Relaxed structures: SrGaSb

In SrGaSb, every Sb atom was replaced by P or As. Each began in the structure of SrGaSb, and the atoms and the lattice relaxed within its symmetry.

SrGaSb (P3m1), relaxed in optB86b-vdW (VASP):
{"group": "P3m1", "cell": {"a": 4.469, "c": 5.065}, "sites": [["Ga", "1b", "1/3", "2/3", 0.3555], ["Sb", "1c", "2/3", "1/3", 0.5808], ["Sr", "1a", 0, 0, 0.0023]]}

SrGaP (P3m1), relaxed in optB86b-vdW (VASP):
{"group": "P3m1", "cell": {"a": 4.043, "c": 5.142}, "sites": [["Ga", "1b", "1/3", "2/3", 0.388], ["P", "1c", "2/3", "1/3", 0.5875], ["Sr", "1a", 0, 0, 0.9631]]}

SrGaAs (P3m1), relaxed in optB86b-vdW (VASP):
{"group": "P3m1", "cell": {"a": 4.206, "c": 5.07}, "sites": [["As", "1c", "2/3", "1/3", 0.5869], ["Ga", "1b", "1/3", "2/3", 0.3774], ["Sr", "1a", 0, 0, 0.9744]]}

SrGaAs (P3m1), held on the lattice of SrGaSb, relaxed in PBEsol (Quantum ESPRESSO):
{"group": "P3m1", "cell": {"a": 4.422, "c": 5.033}, "sites": [["As", "1c", "2/3", "1/3", 0.5862], ["Ga", "1b", "1/3", "2/3", 0.3822], ["Sr", "1a", 0, 0, 0.9703]]}

SrGaAs (P3m1), held on the lattice of SrGaSb, relaxed in optB86b-vdW (VASP):
{"group": "P3m1", "cell": {"a": 4.467, "c": 5.068}, "sites": [["As", "1c", "2/3", "1/3", 0.5906], ["Ga", "1b", "1/3", "2/3", 0.38], ["Sr", "1a", 0, 0, 0.9682]]}
